Monoclinic InAl4GaTe3Se3 from first principles

InAl4GaTe3Se3 was modelled from InGa5Te3Se3 (Cm; itself made from GaTe by substitution) by replacing 80% of the Ga by Al in an ordered pattern.

We optimised the atoms and lattice with plane-wave r2SCAN+D3(BJ) in VASP, keeping the symmetry. We then ran the hybrid HSE06+D3(BJ) (VASP) on the result.

Computing times, on virtual CPUs of a shared Intel Xeon server
Method | k-points | One run
r2SCAN+D3(BJ) (VASP) | 6×6×2 | not given
r2SCAN+D3(BJ) (GPAW) | 6×6×2 | 20 min on 8 CPUs
MS1 (VASP) | 6×6×2 | not given
M08-SO (VASP) | 3×3×1 | not given
HSE06+D3(BJ) (VASP) | 3×3×1 | not given
One run is the wall time to compute the 12-atom cell from scratch, at fixed geometry with those k-points, plus any analysis of its bands, orbitals and charges, which differs between methods.

Spin-orbit coupling is left out of the properties listed below, though the crystal holds Te.

Monoclinic, Cm (No. 8), with a = 17.397 Å, b = 3.969 Å, c = 10.563 Å, β = 106.2°
Ga 2a (0.1440, 0, 0.4137)
Al 2a (0.8594, 0, 0.5858), 2a (0.2489, 0, 0.2982), 2a (0.7462, 0, 0.6937), 2a (0.5796, 0, 0.1009)
Se 2a (0.1603, 0, 0.0734), 2a (0.5557, 0, 0.3154), 2a (0.4440, 0, 0.6647)
In 2a (0.4397, 0, 0.9184)
Te 2a (0.8291, 0, 0.9449), 2a (0.1414, 0, 0.6624), 2a (0.8515, 0, 0.3284)

Band gap (eV): r2SCAN+D3(BJ) gives 1.66, HSE06+D3(BJ) gives 2.03
Formation energy (eV/atom): r2SCAN+D3(BJ) gives −0.575
Volume per atom (Å³): r2SCAN+D3(BJ) gives 29.19
Harmonic-mean electron mass (m_e): r2SCAN+D3(BJ) gives 0.352

In r2SCAN+D3(BJ) the gap is direct; the valence edge is mainly Te p and Se p. M08-SO typically makes a semiconductor's gap 1.7 eV too wide. The hybrid M08-SO in the program VASP disagrees on the band gap, giving 3.95 eV. The machine-learned potential PET-OMAD-S+D3(BJ) disagrees on the volume per atom, giving 26.36 Å³.

At 0 K, the machine-learned potential PET-OMAD-S+D3(BJ) finds no imaginary vibration in a supercell of 24 atoms. Its r2SCAN+D3(BJ) energy of mixing from InGa5Te3Se3 and InAl5Te3Se3 in the Cm structure is −4 meV/atom.